Ba2MgAu (P4/mmm)

This crystal was modelled from Ba2SrAu (P4/mmm) by replacing Sr by Mg.

Method
Structure relaxed by r2SCAN in our DFT code. Relaxed separately: the hybrid HSE06 (our DFT code).

Computing times, on virtual CPUs of a shared AMD EPYC server
Method | k-points | One run
r2SCAN (our DFT code) | 10×10×4 | 50 s on 1 CPU
r2SCAN+SOC (our DFT code) | 10×10×4 | 86 s on 1 CPU
HSE06 (our DFT code) | 8×8×3 | 47 s on 2 CPUs
One run is the wall time to compute the 4-atom cell from scratch, at fixed geometry with those k-points, plus any analysis of its bands, orbitals and charges, which differs between methods.

The plasma energy is the unscreened one, from the bands' slopes on the Fermi surface, which was sampled on a fine grid of its own, and not on the k-mesh. It is not the plasmon's energy, which is shifted by transitions between bands. Among metals that have been measured, Drude fits to optical data mostly come within 10% of such values for simple and noble metals. They are up to about 40% lower for transition metals and their compounds, and lower still for strongly correlated ones. The mean over directions is a root mean square. Spin-orbit coupling can matter with Au: in tests on metals with 5d elements, it lowered the plasma energy by 5% typically and 17% at most. The product ρλ of resistivity and mean free path follows from the Fermi surface alone, which was sampled on a fine grid of its own, and not on the k-mesh. It assumes one mean free path λ for all electrons, and gives neither ρ nor λ by itself. The smaller it is, the less resistivity a thin film's or wire's surfaces add. As a guide to real films it is rough: among metals that have been measured, fits to resistivity against thickness match it for some, and are larger for most, at times tenfold. The mean over directions is a harmonic one. Spin-orbit coupling can matter with Au: in tests on W and Pt, it raised ρλ by 10 to 25%. HSE06 tends to make a metal's bands too wide and its moments too large, so a GGA is often nearer to measurement.

Structure
{"space_group": "P4/mmm (No. 123)", "abc_angstrom": [4.049, 4.049, 8.906], "angles": [90, 90, 90], "sites": [["Mg", "1c", 0.5, 0.5, 0], ["Ba", "2g", 0, 0, 0.2856], ["Au", "1d", 0.5, 0.5, 0.5]]}

Stability
At 0 K, PBEsol in our DFT code finds an imaginary vibration in a supercell of 72 atoms, which may only come from too few k-points, though PBEsol in the program VASP finds no imaginary vibration at the zone centre.

Properties
Formation energy (eV/atom): r2SCAN gives −0.390, HSE06 gives −0.349
Volume per atom (Å³): r2SCAN gives 36.50, HSE06 gives 37.00
Drude plasma energy (mean over directions), in eV: r2SCAN gives 4.11
Resistivity times mean free path, ρλ (mean over directions), in 10⁻¹⁶ Ω m²: r2SCAN gives 14.7

It has no band gap in r2SCAN. It has none in HSE06 either.